Relaxed structures: BaTiO3

A uniaxial stress strained BaTiO3 along [100]. Positive strain is tensile. The atoms and the rest of the lattice relaxed, so that the only stress is the imposed one.

BaTiO3 (P4mm), -1% uniaxial strain along [100], relaxed in r2SCAN (VASP):
{"group": "Pmm2", "cell": {"a": 3.941, "b": 3.99, "c": 4.107}, "sites": [["Ba", "1d", 0.5, 0.5, 0.5838], ["O", "1a", 0, 0, 0.5489], ["O", "1b", 0, 0.5, 0.0648], ["O", "1c", 0.5, 0, 0.0619], ["Ti", "1a", 0, 0, 0.1006]]}

BaTiO3 (P4mm), -1% uniaxial strain along [100], relaxed in PBE (Quantum ESPRESSO):
{"group": "Pmm2", "cell": {"a": 3.951, "b": 3.999, "c": 4.252}, "sites": [["Ba", "1d", 0.5, 0.5, 0.5928], ["O", "1a", 0, 0, 0.5365], ["O", "1b", 0, 0.5, 0.0619], ["O", "1c", 0.5, 0, 0.0578], ["Ti", "1a", 0, 0, 0.111]]}

BaTiO3 (P4mm), -0.5% uniaxial strain along [100], relaxed in r2SCAN (VASP):
{"group": "Pmm2", "cell": {"a": 3.961, "b": 3.986, "c": 4.095}, "sites": [["Ba", "1d", 0.5, 0.5, 0.5831], ["O", "1a", 0, 0, 0.5498], ["O", "1b", 0, 0.5, 0.0644], ["O", "1c", 0.5, 0, 0.063], ["Ti", "1a", 0, 0, 0.0997]]}

BaTiO3 (P4mm), -0.5% uniaxial strain along [100], relaxed in PBE (Quantum ESPRESSO):
{"group": "Pmm2", "cell": {"a": 3.971, "b": 3.995, "c": 4.235}, "sites": [["Ba", "1d", 0.5, 0.5, 0.5917], ["O", "1a", 0, 0, 0.5376], ["O", "1b", 0, 0.5, 0.0612], ["O", "1c", 0.5, 0, 0.0593], ["Ti", "1a", 0, 0, 0.11]]}

BaTiO3 (P4mm), +0.5% uniaxial strain along [100], relaxed in r2SCAN (VASP):
{"group": "Pmm2", "cell": {"a": 3.976, "b": 4.001, "c": 4.075}, "sites": [["Ba", "1d", 0.5, 0.5, 0.4178], ["O", "1a", 0, 0, 0.4489], ["O", "1b", 0, 0.5, 0.9352], ["O", "1c", 0.5, 0, 0.9364], ["Ti", "1a", 0, 0, 0.9018]]}

BaTiO3 (P4mm), +0.5% uniaxial strain along [100], relaxed in PBE (Quantum ESPRESSO):
{"group": "Pmm2", "cell": {"a": 3.987, "b": 4.011, "c": 4.204}, "sites": [["Ba", "1d", 0.5, 0.5, 0.41], ["O", "1a", 0, 0, 0.4604], ["O", "1b", 0, 0.5, 0.9381], ["O", "1c", 0.5, 0, 0.9399], ["Ti", "1a", 0, 0, 0.8916]]}

BaTiO3 (P4mm), +1% uniaxial strain along [100], relaxed in r2SCAN (VASP):
{"group": "Pmm2", "cell": {"a": 3.972, "b": 4.021, "c": 4.065}, "sites": [["Ba", "1d", 0.5, 0.5, 0.4182], ["O", "1a", 0, 0, 0.4482], ["O", "1b", 0, 0.5, 0.9344], ["O", "1c", 0.5, 0, 0.9367], ["Ti", "1a", 0, 0, 0.9026]]}

BaTiO3 (P4mm), +1% uniaxial strain along [100], relaxed in PBE (Quantum ESPRESSO):
{"group": "Pmm2", "cell": {"a": 3.983, "b": 4.031, "c": 4.191}, "sites": [["Ba", "1d", 0.5, 0.5, 0.4107], ["O", "1a", 0, 0, 0.4596], ["O", "1b", 0, 0.5, 0.9371], ["O", "1c", 0.5, 0, 0.9404], ["Ti", "1a", 0, 0, 0.8923]]}

BaTiO3 (P4mm), +1% uniaxial strain along [100], other dimensions held, relaxed in r2SCAN (VASP):
{"group": "Pmm2", "cell": {"a": 3.981, "b": 4.021, "c": 4.085}, "sites": [["Ba", "1d", 0.5, 0.5, 0.417], ["O", "1a", 0, 0, 0.4502], ["O", "1b", 0, 0.5, 0.935], ["O", "1c", 0.5, 0, 0.937], ["Ti", "1a", 0, 0, 0.9008]]}

BaTiO3 (P4mm), +1% uniaxial strain along [100], other dimensions held, relaxed in PBE (Quantum ESPRESSO):
{"group": "Pmm2", "cell": {"a": 3.991, "b": 4.031, "c": 4.219}, "sites": [["Ba", "1d", 0.5, 0.5, 0.4089], ["O", "1a", 0, 0, 0.4619], ["O", "1b", 0, 0.5, 0.9378], ["O", "1c", 0.5, 0, 0.9406], ["Ti", "1a", 0, 0, 0.8907]]}
